Relaxed structures: CdZnO2

In CdZnO2, every Cd atom was replaced by Mg or Sn. Each began in the structure of CdZnO2, and the atoms and the lattice relaxed within its symmetry.

SnZnO2 (P3m1), unstable to distortion according to a learned potential, relaxed in PBEsol (VASP):
{"group": "P3m1", "cell": {"a": 3.298, "c": 18.821}, "sites": [["O", "1a", 0, 0, 0.2856], ["O", "1a", 0, 0, 0.6208], ["O", "1a", 0, 0, 0.9509], ["O", "1c", "2/3", "1/3", 0.1529], ["O", "1c", "2/3", "1/3", 0.4884], ["O", "1c", "2/3", "1/3", 0.7537], ["Sn", "1a", 0, 0, 0.8153], ["Sn", "1c", "2/3", "1/3", 0.0141], ["Sn", "1c", "2/3", "1/3", 0.3478], ["Zn", "1a", 0, 0, 0.1762], ["Zn", "1a", 0, 0, 0.5115], ["Zn", "1c", "2/3", "1/3", 0.6433]]}

SnZnO2 (P3m1), held on the lattice of CdZnO2, relaxed in PBEsol (VASP):
{"group": "P3m1", "cell": {"a": 3.382, "c": 16.89}, "sites": [["O", "1a", 0, 0, 0.287], ["O", "1a", 0, 0, 0.6269], ["O", "1a", 0, 0, 0.9412], ["O", "1c", "2/3", "1/3", 0.158], ["O", "1c", "2/3", "1/3", 0.496], ["O", "1c", "2/3", "1/3", 0.7577], ["Sn", "1a", 0, 0, 0.8139], ["Sn", "1c", "2/3", "1/3", 0.0152], ["Sn", "1c", "2/3", "1/3", 0.3477], ["Zn", "1a", 0, 0, 0.1699], ["Zn", "1a", 0, 0, 0.5091], ["Zn", "1c", "2/3", "1/3", 0.638]]}
